Relaxed structures: BaMnIrAs2

Films of BaMnIrAs2 with (100) faces were cut to different thicknesses. Each has the bulk's composition, and bare surfaces. The in-plane lattice was held at the bulk's, and all atoms relaxed.

BaMnIrAs2 (I-4m2), spin-polarized, not the ground state, relaxed in r2SCAN:
{"group": "I-4m2", "cell": {"a": 4.044, "c": 13.285}, "sites": [["As", "4e", 0, 0, 0.3587], ["Ba", "2a", 0, 0, 0], ["Ir", "2d", 0, 0.5, 0.75], ["Mn", "2c", 0, 0.5, 0.25]]}

BaMnIrAs2 (I-4m2), spin-polarized, not the ground state, relaxed in PBEsol:
{"group": "I-4m2", "cell": {"a": 3.94, "c": 13.113}, "sites": [["As", "4e", 0, 0, 0.3596], ["Ba", "2a", 0, 0, 0], ["Ir", "2d", 0, 0.5, 0.75], ["Mn", "2c", 0, 0.5, 0.25]]}

The (100) surface of BaMnIrAs2 (I-4m2), 3.9 Å film, spin-polarized, not the ground state, relaxed in r2SCAN:
10
Lattice="4.0445 0 0 0 13.2855 0 0 0 14.9697" pbc="T T F"
As 2.022 1.945 5.067
Mn 0 3.309 5.356
Ir 2.022 3.402 7.072
As 2.022 10.923 7.12
Ba 0 0.35 7.151
As 0 4.28 7.85
Ba 2.022 6.993 7.819
Ir 0 10.045 7.898
Mn 2.022 9.952 9.614
As 0 8.587 9.903

The (100) surface of BaMnIrAs2 (I-4m2), 3.9 Å film, spin-polarized, not the ground state, relaxed in PBEsol:
10
Lattice="3.94 0 0 0 13.1156 0 0 0 14.9697" pbc="T T F"
As 1.97 2.022 5.162
Mn 0 3.312 5.691
As 1.97 10.823 6.876
Ba 0 0.286 7.207
Ir 1.97 3.23 7.305
Ir 0 9.787 7.664
Ba 1.97 6.844 7.763
As 0 4.265 8.093
Mn 1.97 9.87 9.278
As 0 8.58 9.808

The (100) surface of BaMnIrAs2 (I-4m2), 5.9 Å film, spin-polarized, not the ground state, relaxed in r2SCAN:
15
Lattice="4.0445 0 0 0 13.2855 0 0 0 16.9395" pbc="T T F"
As 2.022 10.833 6.017
Ba 2.022 7.152 6.204
Ir 0 9.773 6.578
As 2.022 1.9 6.961
Mn 0 3.242 6.963
Ir 2.022 3.942 8.47
As 0 5.42 8.47
As 0 8.342 8.47
Mn 2.022 9.895 8.47
Ba 0 12.884 8.47
As 2.022 1.9 9.979
Mn 0 3.242 9.976
Ir 0 9.773 10.362
Ba 2.022 7.152 10.735
As 2.022 10.833 10.922

The (100) surface of BaMnIrAs2 (I-4m2), 5.9 Å film, spin-polarized, not the ground state, relaxed in PBEsol:
15
Lattice="3.94 0 0 0 13.1156 0 0 0 16.9395" pbc="T T F"
Ba 1.97 6.991 6.174
As 1.97 10.848 6.26
Ir 0 9.598 6.618
As 1.97 1.925 6.855
Mn 0 3.257 6.9
Ir 1.97 3.831 8.47
As 0 5.284 8.47
As 0 8.128 8.47
Mn 1.97 9.666 8.47
Ba 0 12.779 8.47
Mn 0 3.257 10.04
As 1.97 1.925 10.085
Ir 0 9.598 10.322
As 1.97 10.848 10.679
Ba 1.97 6.991 10.765

The (100) surface of BaMnIrAs2 (I-4m2), 7.9 Å film, spin-polarized, not the ground state, relaxed in r2SCAN:
20
Lattice="4.0445 0 0 0 13.2855 0 0 0 18.9092" pbc="T T F"
As 2.022 1.932 6.179
Mn 0 3.219 6.404
As 2.022 10.638 6.458
Ba 2.022 7.226 6.63
Ir 0 9.709 7.247
Ba 0 13.069 7.807
Ir 2.022 3.683 8.001
As 0 5.15 8.043
Mn 2.022 10.001 9.052
As 0 8.442 9.287
As 2.022 1.799 9.623
Mn 0 3.358 9.858
Ir 0 10.326 10.909
As 2.022 11.793 10.867
Ba 2.022 6.427 11.102
Ir 2.022 3.067 11.662
Ba 0 0.584 12.279
As 0 3.995 12.452
Mn 2.022 9.861 12.505
As 0 8.575 12.731

The (100) surface of BaMnIrAs2 (I-4m2), 7.9 Å film, spin-polarized, not the ground state, relaxed in PBEsol:
20
Lattice="3.94 0 0 0 13.1156 0 0 0 18.9092" pbc="T T F"
As 1.97 2.122 6.06
Mn 0 3.388 6.454
As 1.97 10.574 6.528
Ba 1.97 7.051 6.607
Ir 0 9.433 7.186
Ba 0 12.979 7.671
Ir 1.97 3.567 8.099
As 0 5.004 8.392
Mn 1.97 9.757 8.924
As 0 8.262 9.267
As 1.97 1.704 9.642
Mn 0 3.199 9.985
As 1.97 11.562 10.518
Ir 0 10.125 10.81
Ba 1.97 6.421 11.239
Ir 1.97 2.875 11.723
Ba 0 0.493 12.302
As 0 4.016 12.381
Mn 1.97 9.946 12.455
As 0 8.679 12.849
